Relaxed structures: Ti2SnO

In Ti2SnO, every Sn atom was replaced by Si or Ge. Each began in the structure of Ti2SnO, and the atoms and the lattice relaxed within its symmetry.

Ti2GeO (Cmmm), held on the lattice of Ti2SnO, relaxed in PBEsol (VASP):
{"group": "Cmmm", "cell": {"a": 5.483, "b": 7.632, "c": 2.93}, "sites": [["Ge", "2a", 0, 0, 0], ["O", "2b", 0, 0.5, 0], ["Ti", "4j", 0, 0.3144, 0.5]]}
